Relaxed structures: LaYAl2O6

In LaYAl2O6, every Y atom was replaced by Sc, Lu or Bi. Each began in the structure of LaYAl2O6, and the atoms and the lattice relaxed within its symmetry.

LaScAl2O6 (P-3m1), held on the lattice of LaYAl2O6, relaxed in PBE (VASP):
{"group": "P-3m1", "cell": {"a": 3.608, "c": 11.412}, "sites": [["Al", "2d", "1/3", "2/3", 0.2657], ["La", "1a", 0, 0, 0], ["O", "2c", 0, 0, 0.267], ["O", "2d", "1/3", "2/3", 0.1045], ["O", "2d", "1/3", "2/3", 0.4235], ["Sc", "1b", 0, 0, 0.5]]}
